Relaxed structures: VCoSi

Shear strain was applied to VCoSi between [001] and [010]. The strain is the decrease of the right angle between them, in hundredths of a radian. Only the atoms relaxed in the strained cells.

VCoSi (Pnma), +1.12% shear strain between [001] and [010], relaxed in PBEsol:
{"group": "P2_1/c", "cell": {"a": 3.52, "b": 5.892, "c": 7.579, "beta": 117.03}, "sites": [["Co", "4e", 0.1915, 0.6427, 0.9394], ["Si", "4e", 0.1257, 0.2332, 0.3761], ["V", "4e", 0.4299, 0.0249, 0.1784]]}

VCoSi (Pnma), +2.25% shear strain between [001] and [010], relaxed in PBEsol:
{"group": "P2_1/c", "cell": {"a": 3.52, "b": 5.892, "c": 7.543, "beta": 116.52}, "sites": [["Co", "4e", 0.1938, 0.6427, 0.9394], ["Si", "4e", 0.1252, 0.2332, 0.3761], ["V", "4e", 0.4314, 0.0249, 0.1784]]}

VCoSi (Pnma), +3.38% shear strain between [001] and [010], relaxed in PBEsol:
{"group": "P2_1/c", "cell": {"a": 3.52, "b": 5.892, "c": 7.508, "beta": 116.01}, "sites": [["Co", "4e", 0.196, 0.6427, 0.9394], ["Si", "4e", 0.1247, 0.2333, 0.376], ["V", "4e", 0.4328, 0.025, 0.1784]]}
